Tetragonal Sn2VO4 from first principles

The starting structure is that of Pb2SnO4 (P42/mbc), with Sn replaced by V, and Pb replaced by Sn.

VASP relaxed the atoms and the lattice in PBE+U, with PBE PAW potentials (O, V_pv, Sn_d), a 520 eV cutoff, Gaussian smearing of 0.05 eV, U = 3.25 eV on V d and 3×3×4 k-points along the computed cell's own vectors. r2SCAN was run once at that geometry, with no U, from the same starting spins. The spins are collinear and spin–orbit coupling is left out, so no moment has an orbital part. An atom's moment is the part within a sphere round it, so the atoms' moments needn't add up to the cell's. In a test, such moments on V to Ni lay typically 0.2 to 0.4 μB from measured ordered moments. In a test, a search of spin orders like the one below ended with antiparallel spins for three in four known antiferromagnets, and with parallel ones for seven in eight ferromagnets.

Computing times, on virtual CPUs of a shared Intel Xeon server
Method | k-points | Work | Runs | Total CPU time
PBE+U (VASP) | 3×3×4 | 1 cell of 28 atoms, relaxed | 5 | 2.1 h
r2SCAN (VASP) | 3×3×4 | 1 cell of 28 atoms, fixed geometry | 1 | 75 min
A total includes any relaxation, mostly from another method's geometry, and further runs for band edges, spin states, other properties or references, whose cells and meshes can differ.

The PBE+U formation energy is against the pure elements, each relaxed by the same method but with no U on V. It includes the fitted corrections of Wang et al. (2021) that the Materials Project uses: −0.687 eV for each O and −1.700 eV for each V. In a test on known compounds, such values lay typically 0.05 eV per atom from measured enthalpies, and over 0.18 in one case of ten. It doesn't show whether the crystal is stable against other compounds.

Property | Method and value
Net spin moment of the 28-atom cell | PBE+U gives 4.00 μB, r2SCAN gives 4.00 μB
Formation energy | PBE+U gives −2.012 eV/atom
Volume | PBE+U gives 15.69 Å³ per atom

In PBE+U the state given has parallel spins, and a gap at the computed k-points. Its spins started with sizes of 3 μB on V. The crystal was first relaxed from a start with parallel spins, and two other patterns of signs were then tried at that geometry. The first state is the one given. The nearest other had antiparallel spins that cancel, and lay within 1 meV per atom of V of it, above or below. So small a difference leaves the true order open. The relaxation kept the symmetry of the atoms and their starting spins. Any distortions of under 0.02 Å were then averaged out.

The crystal is tetragonal, P42/mbc (No. 135), with a = 8.501 Å, c = 6.078 Å. These and the sites are of the conventional cell, and the computed one has 28 atoms.

Element | Site | Position | Spin moment in PBE+U (μB) | Spin moment in r2SCAN (μB)
O | 8h | 0.4017, 0.1210, 0 | −0.02 | −0.01
O | 8g | 0.1606, 0.3394, 1/4 | −0.04 | −0.04
V | 4d | 0, 1/2, 1/4 | 1.09 | 1.08
Sn | 8h | 0.1478, 0.1624, 0 | −0.01 | −0.01